Relaxed structures from a DFT study of Si on Mo's site in MoS2 (R3m)

They can include metastable forms and reference structures, such as a clean host or a free molecule. Learned potentials proposed many of the starting structures, and made any amorphous part.

A periodic cell (Mo31S64Si, charge +1, atomic moments summing to 2.6 μB), relaxed in r2SCAN+rVV10:
96
Lattice="-12.7017 0 0 -6.3508 -11 0 -6.3508 -3.6667 12.3898" pbc="T T T"
Mo -14.287 -8.246 0
Mo -11.117 -8.246 0
Mo -9.523 -5.496 -0.001
Mo -6.35 -5.501 -0.001
Mo -3.178 -5.496 -0.001
Mo -11.075 -2.803 -0.001
Mo -1.627 -2.803 -0.001
Mo -7.943 -2.743 -0.001
Mo -4.757 -2.744 -0.001
Mo -6.351 0.001 -0.001
Mo -3.247 -0.005 -0.001
S -15.878 -9.163 1.547
S -9.526 -9.162 1.548
S -6.352 -9.196 1.487
S -12.701 -3.668 1.546
S -6.351 -3.663 1.547
S -11.148 -0.895 1.489
S -1.554 -0.894 1.489
S -12.703 -9.161 1.558
S -14.289 -6.416 1.558
S -11.116 -6.415 1.557
S -7.939 -6.394 1.569
S -4.763 -6.394 1.57
S -9.513 -3.673 1.568
S -3.188 -3.673 1.569
S -7.924 -0.922 1.571
S -4.779 -0.922 1.571
S -19.053 -10.996 4.645
S -15.879 -10.997 4.643
S -12.702 -10.996 4.644
S -9.525 -10.997 4.643
S -17.466 -8.247 4.644
S -14.291 -8.247 4.644
S -11.112 -8.247 4.644
S -7.937 -8.247 4.643
S -15.877 -5.496 4.644
S -12.702 -5.495 4.644
S -9.526 -5.496 4.644
S -6.351 -5.496 4.644
S -14.29 -2.745 4.643
S -11.114 -2.745 4.643
S -7.939 -2.747 4.644
S -4.763 -2.746 4.644
Mo -19.052 -12.829 6.197
Mo -15.877 -12.83 6.197
Mo -12.702 -12.83 6.196
Mo -9.527 -12.83 6.197
Mo -17.465 -10.08 6.197
Mo -14.29 -10.081 6.196
Mo -11.114 -10.081 6.197
Mo -7.938 -10.08 6.197
Mo -15.878 -7.329 6.197
Mo -12.701 -7.33 6.195
Mo -9.525 -7.329 6.197
Mo -6.351 -7.329 6.197
Mo -14.29 -4.579 6.197
Mo -11.113 -4.579 6.197
Mo -7.938 -4.58 6.197
Mo -4.763 -4.58 6.197
S -14.289 -8.246 7.748
S -11.114 -8.246 7.748
S -12.702 -5.497 7.748
S -19.053 -10.997 7.751
S -15.877 -10.997 7.751
S -12.702 -10.998 7.75
S -9.527 -10.997 7.751
S -17.465 -8.246 7.751
S -7.938 -8.246 7.751
S -15.879 -5.495 7.751
S -9.525 -5.495 7.751
S -6.351 -5.496 7.751
S -14.29 -2.746 7.75
S -11.114 -2.746 7.751
S -7.939 -2.746 7.751
S -4.764 -2.746 7.751
S -22.227 -12.83 10.84
S -19.053 -12.828 10.832
S -15.879 -12.829 10.841
S -20.64 -10.083 10.832
S -17.466 -10.082 10.832
S -14.29 -10.059 10.818
S -11.113 -10.06 10.818
S -19.053 -7.335 10.841
S -15.863 -7.339 10.82
S -12.702 -7.329 10.842
S -9.54 -7.339 10.821
S -14.274 -4.588 10.819
S -11.13 -4.588 10.82
S -12.702 -12.858 10.894
S -17.5 -4.559 10.899
S -7.902 -4.558 10.901
Mo -14.316 -11.846 12.387
Mo -11.089 -11.847 12.386
Mo -19.053 -9.167 12.388
Si -19.053 -3.675 12.387
Mo -15.806 -3.673 12.388

A periodic cell (Mo15S32Si, atomic moments summing to 1.7 μB), relaxed in r2SCAN+rVV10:
48
Lattice="6.3508 -3.6667 -6.1949 0 7.3333 -6.1949 6.3508 3.6667 6.1949" pbc="T T T"
S 6.348 -1.851 -7.667
S 4.762 0.922 -7.734
S 7.933 0.922 -7.735
S 6.347 3.642 -7.704
S 1.545 6.395 -7.654
S 4.775 6.371 -7.734
S 7.919 6.37 -7.735
S 11.151 6.392 -7.654
Mo 4.735 -0.873 -6.17
Mo 7.96 -0.874 -6.17
Mo 3.184 1.81 -6.162
Mo 6.347 1.803 -6.16
Mo 9.511 1.811 -6.162
Mo 4.75 4.554 -6.16
Mo 7.946 4.553 -6.16
Mo 3.242 7.284 -6.164
Mo 6.348 7.291 -6.163
Mo 9.453 7.282 -6.167
S 6.348 -1.859 -4.681
S 1.541 6.393 -4.679
S 11.149 6.394 -4.679
S 4.761 0.914 -4.59
S 7.935 0.914 -4.591
S 3.179 3.626 -4.588
S 6.348 3.644 -4.612
S 9.516 3.626 -4.589
S 4.772 6.375 -4.589
S 7.924 6.375 -4.59
S 3.168 1.796 -1.516
S 6.347 1.796 -1.522
S 9.527 1.797 -1.517
S 4.756 4.546 -1.52
S 7.94 4.546 -1.519
S 3.161 7.291 -1.54
S 6.348 7.278 -1.525
S 9.534 7.292 -1.538
Mo 4.758 2.713 0.03
Mo 7.936 2.712 0.029
Mo 6.347 5.461 0.033
Mo 4.746 8.149 0.03
Mo 7.948 8.147 0.031
Si 6.349 10.952 0.022
S 3.167 1.799 1.575
S 6.347 1.799 1.584
S 9.529 1.797 1.573
S 4.754 4.545 1.586
S 7.939 4.543 1.586
S 6.348 7.281 1.588

A periodic cell (Mo15S32Si, atomic moments summing to 1.7 μB), relaxed in r2SCAN+rVV10:
48
Lattice="6.3508 -3.6667 -6.1949 0 7.3333 -6.1949 6.3508 3.6667 6.1949" pbc="T T T"
S 6.35 3.691 -7.772
S 1.512 6.465 -7.653
S 11.182 6.462 -7.651
Mo 6.35 1.844 -6.244
Mo 4.752 4.59 -6.22
Mo 7.947 4.59 -6.218
Mo 3.246 7.318 -6.216
Mo 9.452 7.318 -6.212
S 6.348 -1.858 -4.811
S 4.771 0.931 -4.684
S 7.928 0.931 -4.681
S 6.349 3.669 -4.677
S 1.593 6.402 -4.665
S 11.105 6.403 -4.663
S 3.189 3.647 -4.646
S 9.51 3.648 -4.643
S 4.782 6.409 -4.647
S 7.916 6.409 -4.644
S 4.772 -0.927 -1.596
S 7.929 -0.928 -1.595
S 3.178 1.818 -1.599
S 6.349 1.826 -1.593
S 9.522 1.817 -1.598
S 12.698 1.91 -1.615
S 1.595 4.649 -1.626
S 4.76 4.585 -1.589
S 7.938 4.584 -1.591
S 11.11 4.647 -1.629
S 3.179 7.345 -1.591
S 6.349 7.321 -1.578
S 9.52 7.346 -1.594
Mo 1.602 2.826 -0.096
Mo 11.095 2.828 -0.095
Mo 6.35 -0.008 -0.03
Mo 4.759 2.747 -0.045
Mo 7.939 2.748 -0.045
Mo 3.166 5.515 -0.035
Mo 6.349 5.493 -0.03
Mo 9.535 5.514 -0.04
Mo 4.756 8.185 -0.004
Mo 7.942 8.184 -0.006
Si 6.348 10.859 0.113
S 3.153 1.85 1.49
S 6.349 1.839 1.513
S 9.545 1.85 1.492
S 4.755 4.573 1.517
S 7.946 4.574 1.515
S 6.351 7.295 1.547

A periodic cell (Mo15S32Si, charge -2), relaxed in r2SCAN+rVV10:
48
Lattice="6.3508 -3.6667 -6.1949 0 7.3333 -6.1949 6.3508 3.6667 6.1949" pbc="T T T"
S 3.199 3.699 -7.754
S 6.354 3.689 -7.778
S 1.473 6.498 -7.506
Mo 6.371 1.841 -6.245
Mo 3.222 1.852 -6.223
Mo 4.791 4.592 -6.195
Mo 7.96 4.597 -6.24
Mo 1.641 4.541 -6.138
Mo 3.255 7.345 -6.143
S 6.4 -1.893 -4.829
S 11.238 6.441 -4.834
S 4.803 0.913 -4.675
S 7.947 0.943 -4.672
S 6.392 3.667 -4.676
S 9.523 3.675 -4.672
S 7.975 6.424 -4.673
S 3.244 3.637 -4.62
S 1.706 6.369 -4.564
S 4.828 6.416 -4.621
S 4.768 -0.913 -1.553
S 7.928 -0.907 -1.61
S 3.211 1.805 -1.565
S 6.356 1.835 -1.575
S 0.025 1.905 -1.638
S 9.51 1.855 -1.613
S 1.603 4.626 -1.633
S 4.778 4.599 -1.58
S 7.96 4.611 -1.579
S 11.127 4.633 -1.623
S 3.164 7.331 -1.625
S 6.412 7.356 -1.559
Si 12.455 0.168 -0.216
Mo 9.487 0.021 -0.068
Mo 1.65 2.826 -0.063
Mo 11.092 2.809 -0.078
Mo 3.16 5.528 -0.051
Mo 4.746 8.192 -0.061
Mo 6.377 -0.011 -0.022
Mo 4.775 2.763 -0.027
Mo 7.951 2.768 -0.041
Mo 6.367 5.518 -0.025
S 6.372 1.845 1.518
S 9.543 1.845 1.496
S 3.187 1.873 1.531
S 4.761 4.606 1.514
S 7.963 4.594 1.518
S 6.339 7.337 1.533
S 4.74 2.726 4.565

A periodic cell (Mo31S64Si, charge -2), relaxed in r2SCAN+rVV10:
96
Lattice="-12.7017 0 0 -6.3508 -11 0 -6.3508 -3.6667 12.3898" pbc="T T T"
Mo -14.287 -8.251 0.012
Mo -12.698 -5.5 0.012
Mo -9.499 -5.495 0.008
Mo -7.929 -2.754 0.03
Mo -6.341 -0.023 0.009
Mo -15.819 -11 0.09
Mo -11.083 -2.8 0.091
S -6.315 -9.273 1.39
S -1.466 -0.891 1.385
S -9.521 -9.17 1.532
S -12.694 -9.17 1.556
S -15.879 -9.142 1.57
S -14.299 -6.41 1.554
S -11.105 -6.42 1.556
S -7.92 -6.434 1.557
S -4.766 -6.411 1.558
S -12.724 -3.677 1.57
S -9.481 -3.704 1.604
S -6.329 -3.679 1.553
S -3.182 -3.668 1.558
S -7.887 -0.932 1.603
S -4.74 -0.921 1.556
S -11.022 -0.97 1.668
S -19.047 -11.002 4.63
S -15.87 -11.001 4.628
S -12.695 -11 4.632
S -9.515 -11.003 4.631
S -17.464 -8.253 4.629
S -14.284 -8.251 4.63
S -11.108 -8.252 4.63
S -7.93 -8.255 4.632
S -15.874 -5.5 4.628
S -12.696 -5.502 4.63
S -9.522 -5.504 4.632
S -6.348 -5.502 4.632
S -11.108 -2.754 4.628
S -7.933 -2.751 4.632
S -14.285 -2.747 4.629
S -4.758 -2.749 4.633
Mo -20.634 -10.086 6.19
Mo -17.459 -10.086 6.184
Mo -14.285 -10.084 6.187
Mo -11.107 -10.085 6.186
Mo -19.048 -7.334 6.187
Mo -15.875 -7.332 6.183
Mo -12.697 -7.335 6.185
Mo -9.521 -7.336 6.186
Mo -14.287 -4.584 6.183
Mo -11.11 -4.585 6.188
Mo -7.936 -4.585 6.187
Mo -4.76 -4.583 6.184
Mo -15.873 -1.834 6.188
Mo -12.695 -1.835 6.184
Mo -9.523 -1.834 6.182
Mo -6.347 -1.833 6.187
S -19.044 -11.003 7.743
S -15.872 -11.002 7.742
S -12.695 -11 7.741
S -9.521 -11.003 7.745
S -17.459 -8.252 7.74
S -11.11 -8.251 7.74
S -7.932 -8.251 7.745
S -14.287 -8.249 7.74
S -15.876 -5.499 7.744
S -12.701 -5.502 7.74
S -9.521 -5.503 7.742
S -6.345 -5.5 7.745
S -14.284 -2.752 7.74
S -11.109 -2.752 7.742
S -7.936 -2.75 7.742
S -4.759 -2.753 7.744
S -19.059 -12.841 10.849
S -15.902 -12.82 10.814
S -12.697 -12.794 10.796
S -20.639 -10.083 10.849
S -17.459 -10.073 10.848
S -14.293 -10.055 10.811
S -11.107 -10.059 10.807
S -9.543 -7.35 10.809
S -12.71 -7.327 10.845
S -11.137 -4.589 10.815
S -7.967 -4.606 10.795
S -22.208 -12.868 10.868
S -19.012 -7.33 10.869
S -15.879 -7.311 10.867
S -14.307 -4.588 10.868
S -17.601 -4.507 11.107
Si -12.962 -14.515 12.198
Mo -23.77 -11.858 12.366
Mo -17.467 -11.914 12.387
Mo -14.324 -11.876 12.354
Mo -12.698 -9.172 12.381
Mo -9.55 -9.153 12.385
Mo -20.668 -6.484 12.366
Mo -11.108 -6.417 12.382
Mo -9.577 -3.656 12.354

A periodic cell (Mo31S64Si, charge -1, atomic moments summing to 0.8 μB), relaxed in r2SCAN+rVV10:
96
Lattice="-12.7017 0 0 -6.3508 -11 0 -6.3508 -3.6667 12.3898" pbc="T T T"
Mo -15.81 -10.999 0.032
Mo -9.587 -10.981 0.036
Mo -12.703 -5.512 0.006
Mo -7.945 -2.749 0.007
Mo -4.756 -2.747 0.008
Mo -6.352 -0.018 0.002
Mo -14.294 -2.804 0.053
Mo -11.104 -2.811 0.053
Si -12.695 -0.392 0.272
S -6.36 -9.334 1.267
S -12.706 -9.165 1.539
S -15.918 -9.137 1.509
S -9.498 -9.129 1.521
S -14.303 -6.431 1.543
S -11.103 -6.428 1.544
S -7.917 -6.44 1.513
S -4.785 -6.441 1.508
S -6.35 -3.682 1.544
S -12.703 -3.719 1.593
S -9.5 -3.7 1.583
S -3.193 -3.696 1.578
S -11.055 -0.963 1.645
S -1.636 -0.952 1.645
S -7.911 -0.928 1.579
S -4.786 -0.923 1.576
S -19.052 -10.997 4.644
S -15.876 -10.996 4.642
S -12.701 -10.994 4.639
S -9.526 -10.996 4.641
S -7.934 -8.25 4.639
S -17.469 -8.25 4.638
S -14.291 -8.247 4.638
S -11.111 -8.247 4.638
S -15.879 -5.498 4.638
S -12.701 -5.498 4.639
S -9.524 -5.498 4.639
S -6.35 -5.499 4.638
S -14.29 -2.751 4.642
S -11.113 -2.751 4.643
S -7.937 -2.745 4.641
S -4.764 -2.745 4.64
Mo -15.877 -12.831 6.194
Mo -12.702 -12.827 6.196
Mo -9.527 -12.831 6.194
Mo -17.465 -10.081 6.197
Mo -14.29 -10.078 6.194
Mo -11.114 -10.078 6.194
Mo -7.939 -10.081 6.197
Mo -15.881 -7.33 6.192
Mo -12.702 -7.33 6.191
Mo -9.523 -7.33 6.193
Mo -6.351 -7.33 6.195
Mo -14.291 -4.583 6.194
Mo -11.113 -4.583 6.194
Mo -7.937 -4.58 6.192
Mo -4.765 -4.58 6.192
Mo -12.702 -1.833 6.194
S -12.701 -10.993 7.75
S -14.29 -8.244 7.746
S -11.113 -8.244 7.747
S -15.881 -5.496 7.749
S -12.702 -5.498 7.748
S -9.522 -5.496 7.75
S -14.29 -2.75 7.749
S -11.114 -2.75 7.749
S -4.764 -2.747 7.75
S -19.052 -11 7.751
S -15.876 -10.998 7.751
S -9.528 -10.998 7.751
S -17.465 -8.247 7.75
S -7.938 -8.247 7.75
S -6.351 -5.496 7.75
S -7.938 -2.747 7.75
S -12.703 -12.69 10.701
S -22.213 -12.859 10.809
S -15.9 -12.854 10.81
S -19.054 -12.845 10.831
S -20.637 -10.077 10.83
S -17.467 -10.077 10.832
S -14.307 -10.013 10.778
S -11.096 -10.01 10.778
S -15.894 -7.31 10.839
S -12.699 -7.302 10.833
S -9.504 -7.306 10.843
S -14.291 -4.591 10.838
S -11.104 -4.586 10.843
S -19.053 -7.334 10.866
S -17.559 -4.505 11.024
S -7.827 -4.484 11.03
Mo -14.31 -11.868 12.276
Mo -11.114 -11.863 12.265
Mo -20.649 -11.919 12.372
Mo -17.463 -11.917 12.374
Mo -15.866 -9.153 12.379
Mo -12.703 -9.152 12.352
Mo -9.535 -9.154 12.378

A periodic cell (Mo31S64Si, charge -1, atomic moments summing to 0.8 μB), relaxed in r2SCAN+rVV10:
96
Lattice="-12.7017 0 0 -6.3508 -11 0 -6.3508 -3.6667 12.3898" pbc="T T T"
Mo -14.281 -8.247 0.012
Mo -7.969 -8.182 0.037
Mo -9.518 -5.489 0.007
Mo -6.353 -5.5 0.012
Mo -11.117 -2.811 0.043
Mo -7.954 -2.746 0.014
Mo -15.842 -10.975 0.063
Mo -17.421 -8.21 0.064
Si -18.692 -10.776 0.292
S -1.418 -0.832 1.246
S -12.684 -9.173 1.55
S -9.53 -9.225 1.502
S -14.29 -6.404 1.549
S -11.117 -6.428 1.545
S -12.755 -3.672 1.532
S -6.341 -3.654 1.55
S -3.166 -3.637 1.512
S -4.728 -0.926 1.508
S -15.835 -9.142 1.604
S -7.948 -6.376 1.585
S -4.749 -6.376 1.588
S -9.517 -3.683 1.584
S -7.911 -0.919 1.582
S -6.352 -9.074 1.662
S -11.064 -0.949 1.663
S -19.06 -11.001 4.645
S -15.88 -11 4.645
S -12.705 -11.002 4.641
S -9.527 -11.003 4.64
S -11.118 -8.252 4.641
S -7.949 -8.25 4.645
S -17.468 -8.248 4.644
S -14.293 -8.25 4.641
S -15.883 -5.498 4.64
S -12.709 -5.499 4.64
S -9.536 -5.503 4.643
S -6.36 -5.5 4.643
S -11.122 -2.752 4.645
S -7.946 -2.753 4.643
S -14.295 -2.744 4.64
S -4.768 -2.749 4.641
Mo -19.059 -12.833 6.199
Mo -17.47 -10.083 6.196
Mo -14.293 -10.084 6.196
Mo -11.119 -10.086 6.195
Mo -7.945 -10.084 6.199
Mo -15.882 -7.331 6.196
Mo -12.708 -7.334 6.194
Mo -9.536 -7.334 6.199
Mo -6.358 -7.333 6.196
Mo -14.298 -4.581 6.194
Mo -11.123 -4.585 6.196
Mo -7.949 -4.585 6.199
Mo -4.771 -4.582 6.194
Mo -9.532 -1.834 6.196
Mo -6.357 -1.835 6.194
Mo -3.182 -1.834 6.197
S -14.296 -8.25 7.75
S -17.469 -8.249 7.75
S -12.713 -5.502 7.748
S -19.056 -10.999 7.753
S -15.881 -10.999 7.75
S -12.707 -11.005 7.752
S -9.532 -11.001 7.752
S -11.124 -8.253 7.75
S -7.944 -8.249 7.753
S -15.887 -5.497 7.752
S -9.537 -5.501 7.752
S -6.358 -5.5 7.752
S -14.296 -2.751 7.752
S -11.119 -2.752 7.753
S -7.944 -2.751 7.752
S -4.771 -2.752 7.753
S -8.076 -4.655 10.682
S -19.063 -12.836 10.833
S -15.859 -12.807 10.81
S -20.648 -10.093 10.837
S -17.457 -10.083 10.834
S -14.284 -10.071 10.841
S -11.127 -10.11 10.847
S -19.025 -7.354 10.815
S -9.569 -7.382 10.782
S -15.888 -7.321 10.847
S -12.735 -7.345 10.836
S -11.197 -4.609 10.778
S -22.234 -12.835 10.874
S -14.336 -4.578 10.851
S -12.731 -12.942 11.031
S -17.63 -4.54 11.038
Mo -7.96 -6.464 12.284
Mo -9.575 -3.707 12.253
Mo -17.463 -11.926 12.373
Mo -19.055 -9.171 12.38
Mo -9.545 -9.164 12.382
Mo -11.13 -6.425 12.353
Mo -12.714 -3.677 12.383

A periodic cell (Mo15S32Si, charge +1, atomic moments summing to 2.6 μB), relaxed in r2SCAN+rVV10:
48
Lattice="6.3508 -3.6667 -6.1949 0 7.3333 -6.1949 6.3508 3.6667 6.1949" pbc="T T T"
S 6.355 -1.767 -7.79
S 4.756 0.956 -7.764
S 7.949 0.979 -7.765
S 6.363 3.685 -7.722
S 9.526 3.696 -7.706
S 7.951 6.415 -7.708
S 11.198 6.474 -7.559
Mo 3.179 1.842 -6.188
Mo 6.349 1.836 -6.187
Mo 9.521 1.84 -6.171
Mo 4.756 4.594 -6.188
Mo 6.344 7.338 -6.17
Mo 11.067 4.545 -6.091
Mo 7.934 4.589 -6.145
Mo 9.459 7.321 -6.094
S 6.331 -1.914 -4.79
S 1.482 6.461 -4.794
S 4.764 0.936 -4.622
S 7.927 0.917 -4.622
S 9.482 3.629 -4.568
S 3.18 3.672 -4.623
S 6.327 3.666 -4.623
S 4.747 6.42 -4.621
S 7.882 6.414 -4.567
S 11.03 6.376 -4.546
S 1.626 -0.926 -1.594
S 4.804 -0.918 -1.571
S 3.194 1.858 -1.566
S 9.546 7.32 -1.568
S 6.361 1.836 -1.54
S 9.515 1.811 -1.508
S 4.765 4.599 -1.537
S 7.928 4.584 -1.534
S 6.314 7.347 -1.508
Si 0.166 0.111 -0.218
Mo 3.249 -0.002 -0.03
Mo 1.62 2.824 -0.031
Mo 4.771 2.757 0.007
Mo 7.932 2.752 0.027
Mo 11.078 2.821 -0.014
Mo 6.347 5.504 0.027
Mo 7.976 8.199 -0.017
S 3.163 1.84 1.536
S 6.339 1.841 1.581
S 9.532 1.862 1.587
S 4.761 4.579 1.578
S 7.942 4.591 1.575
S 6.371 7.337 1.586

A periodic cell (Mo15S32Si, charge +1, net moment 1 μB), relaxed in HSE06:
48
Lattice="6.3508 -3.6667 -6.1949 0 7.3333 -6.1949 6.3508 3.6667 6.1949" pbc="T T T"
S 4.766 0.948 -7.752
S 7.942 0.949 -7.752
S 3.2 3.657 -7.752
S 9.507 3.657 -7.752
S 4.784 6.409 -7.752
S 7.924 6.409 -7.752
S 6.354 -1.839 -7.678
S 6.354 3.672 -7.725
S 1.562 6.436 -7.668
S 11.146 6.436 -7.669
Mo 4.738 -0.842 -6.199
Mo 7.971 -0.842 -6.199
Mo 3.184 1.837 -6.198
Mo 6.355 1.833 -6.197
Mo 1.641 4.524 -6.197
Mo 11.068 4.523 -6.198
Mo 4.765 4.589 -6.196
Mo 7.944 4.589 -6.196
Mo 3.258 7.32 -6.197
Mo 6.355 7.329 -6.197
Mo 9.451 7.32 -6.198
S 6.354 -1.849 -4.727
S 6.355 3.671 -4.665
S 1.565 6.432 -4.723
S 11.142 6.431 -4.723
S 4.766 0.945 -4.643
S 7.943 0.945 -4.643
S 3.199 3.655 -4.641
S 9.51 3.655 -4.642
S 4.785 6.41 -4.639
S 7.924 6.41 -4.64
S 3.178 1.84 -1.529
S 6.354 1.831 -1.543
S 9.53 1.84 -1.53
S 4.766 4.582 -1.541
S 7.941 4.582 -1.541
S 6.354 7.332 -1.529
Mo 4.777 2.751 -0.003
Mo 7.933 2.751 -0.004
Mo 3.174 5.504 -0.003
Mo 6.355 5.493 -0.004
Si 6.355 10.995 -0.004
S 3.179 1.842 1.525
S 6.355 1.832 1.538
S 9.53 1.841 1.524
S 4.768 4.581 1.536
S 7.94 4.581 1.536
S 6.354 7.331 1.523

A periodic cell (Mo15S32Si, net moment 2 μB), relaxed in HSE06:
48
Lattice="6.3508 -3.6667 -6.1949 0 7.3333 -6.1949 6.3508 3.6667 6.1949" pbc="T T T"
Si 6.326 3.336 -12.054
S 6.325 -1.621 -7.851
S 4.722 1.037 -7.772
S 7.931 1.036 -7.773
S 3.126 3.729 -7.7
S 6.327 3.734 -7.705
S 9.528 3.73 -7.701
S 4.744 6.435 -7.709
S 1.458 6.543 -7.509
S 11.201 6.547 -7.507
Mo 7.924 -0.811 -6.298
Mo 3.154 1.876 -6.184
Mo 6.327 1.879 -6.211
Mo 9.501 1.876 -6.186
Mo 4.731 4.619 -6.16
Mo 7.925 4.62 -6.16
Mo 1.558 4.547 -6.115
Mo 11.096 4.548 -6.115
Mo 3.228 7.345 -6.139
Mo 9.426 7.346 -6.138
S 6.328 -1.918 -4.893
S 4.759 0.935 -4.679
S 7.897 0.935 -4.681
S 3.173 3.663 -4.603
S 6.328 3.686 -4.644
S 9.482 3.662 -4.605
S 4.772 6.435 -4.601
S 7.882 6.435 -4.601
S 1.628 6.401 -4.534
S 11.026 6.401 -4.532
S 7.911 -0.897 -1.514
S 3.166 1.838 -1.543
S 9.487 1.839 -1.541
S 6.328 1.85 -1.527
S 4.744 4.619 -1.524
S 7.91 4.619 -1.523
S 6.327 7.361 -1.487
Mo 11.082 2.857 -0.102
Mo 6.328 0.022 0.028
Mo 4.741 2.779 -0.001
Mo 7.914 2.78 0
Mo 6.327 5.515 0.029
S 3.117 1.897 1.506
S 6.327 1.873 1.545
S 9.538 1.897 1.507
S 4.728 4.596 1.549
S 7.925 4.596 1.55
S 6.327 7.304 1.601

A periodic cell (Mo15S32Si, charge -1, net moment 1 μB), relaxed in HSE06:
48
Lattice="6.3508 -3.6667 -6.1949 0 7.3333 -6.1949 6.3508 3.6667 6.1949" pbc="T T T"
S 4.775 0.957 -7.751
S 9.51 3.656 -7.752
S 7.917 6.399 -7.757
S 6.357 -1.836 -7.667
S 7.941 0.937 -7.75
S 3.188 3.668 -7.748
S 6.35 3.676 -7.724
S 1.528 6.449 -7.656
S 11.147 6.422 -7.655
Mo 4.761 -0.834 -6.199
Mo 3.198 1.848 -6.198
Mo 6.357 1.837 -6.198
Mo 9.508 1.845 -6.197
Mo 4.755 4.59 -6.198
Mo 7.946 4.586 -6.197
Mo 6.359 7.315 -6.197
Mo 9.438 7.3 -6.198
S 6.357 -1.84 -4.735
S 6.351 3.676 -4.669
S 1.526 6.448 -4.738
S 4.766 6.42 -4.656
S 11.144 6.419 -4.74
S 7.942 0.935 -4.645
S 4.776 0.955 -4.645
S 3.188 3.667 -4.647
S 9.512 3.655 -4.643
S 7.918 6.4 -4.636
S 4.765 -0.912 -1.543
S 3.199 1.845 -1.541
S 6.363 1.83 -1.531
S 9.547 1.831 -1.523
S 4.762 4.588 -1.53
S 7.952 4.583 -1.533
S 6.354 7.316 -1.536
Mo 3.231 0.037 -0.001
Mo 7.951 2.75 -0.002
Mo 1.651 2.795 -0.003
Mo 4.774 2.751 -0.002
Mo 6.36 5.495 -0.002
Mo 4.745 8.171 -0.003
Mo 7.954 8.192 -0.003
Si 6.353 10.981 -0.005
S 3.2 1.846 1.539
S 6.364 1.829 1.528
S 9.547 1.831 1.518
S 4.762 4.587 1.529
S 7.954 4.583 1.531
S 6.354 7.316 1.531

A periodic cell (Mo15S32Si, charge -2), relaxed in HSE06:
48
Lattice="6.3508 -3.6667 -6.1949 0 7.3333 -6.1949 6.3508 3.6667 6.1949" pbc="T T T"
S 4.77 0.933 -7.765
S 7.932 0.933 -7.765
S 3.197 3.66 -7.764
S 9.504 3.66 -7.764
S 6.352 -1.864 -7.67
S 6.351 3.668 -7.74
S 1.552 6.433 -7.664
S 11.151 6.433 -7.665
Mo 3.204 1.845 -6.213
Mo 6.352 1.827 -6.213
Mo 9.5 1.845 -6.212
Mo 4.762 4.584 -6.212
Mo 7.941 4.584 -6.212
Mo 6.352 7.305 -6.211
S 6.351 -1.866 -4.754
S 1.551 6.431 -4.758
S 11.15 6.431 -4.758
S 4.77 0.932 -4.659
S 7.933 0.933 -4.659
S 3.197 3.658 -4.661
S 6.351 3.667 -4.683
S 9.506 3.659 -4.661
S 4.775 6.409 -4.664
S 7.929 6.409 -4.664
S 4.774 -0.923 -1.561
S 7.928 -0.923 -1.561
S 3.187 1.838 -1.546
S 6.35 1.825 -1.542
S 9.514 1.838 -1.547
S 4.755 4.588 -1.544
S 7.947 4.588 -1.545
S 6.351 7.323 -1.548
Mo 3.242 0.014 -0.015
Mo 9.461 0.014 -0.015
Mo 1.636 2.8 -0.016
Mo 4.766 2.751 -0.015
Mo 7.937 2.751 -0.016
Mo 11.067 2.799 -0.017
Mo 6.352 5.497 -0.017
Mo 4.739 8.181 -0.018
Mo 7.964 8.181 -0.018
S 3.189 1.839 1.518
S 6.352 1.825 1.513
S 9.513 1.839 1.516
S 4.755 4.588 1.514
S 7.948 4.588 1.513
S 6.351 7.321 1.513
Si 6.351 3.666 6.178

A periodic cell (Mo15S32Si, charge +2), relaxed in HSE06:
48
Lattice="6.3508 -3.6667 -6.1949 0 7.3333 -6.1949 6.3508 3.6667 6.1949" pbc="T T T"
Si 6.352 3.254 -11.936
S 6.352 -1.601 -7.906
S 4.733 1.044 -7.799
S 7.971 1.044 -7.798
S 3.122 3.713 -7.691
S 6.351 3.717 -7.712
S 9.581 3.714 -7.691
S 4.77 6.401 -7.719
S 7.934 6.401 -7.719
S 1.46 6.546 -7.484
S 11.242 6.545 -7.484
Mo 6.352 1.853 -6.226
Mo 4.75 4.593 -6.163
Mo 7.954 4.593 -6.163
Mo 3.255 7.301 -6.157
Mo 9.448 7.301 -6.158
Mo 1.557 4.527 -6.091
Mo 11.147 4.528 -6.091
S 6.353 -1.928 -4.922
S 4.784 0.89 -4.708
S 7.92 0.89 -4.708
S 6.352 3.654 -4.652
S 3.192 3.624 -4.604
S 9.512 3.625 -4.604
S 4.8 6.412 -4.609
S 7.905 6.412 -4.609
S 1.695 6.366 -4.484
S 11.009 6.366 -4.483
S 3.187 1.796 -1.581
S 6.352 1.825 -1.559
S 9.517 1.797 -1.58
S 4.778 4.595 -1.543
S 7.926 4.595 -1.543
S 6.351 7.342 -1.483
Mo 1.582 2.849 -0.165
Mo 11.123 2.85 -0.164
Mo 6.352 0.013 0.014
Mo 4.762 2.747 -0.029
Mo 7.942 2.748 -0.029
Mo 3.191 5.509 0
Mo 6.352 5.484 0.025
Mo 9.514 5.508 0
S 3.129 1.857 1.468
S 6.352 1.859 1.53
S 9.577 1.857 1.467
S 4.753 4.547 1.541
S 7.951 4.547 1.541
S 6.352 7.25 1.628
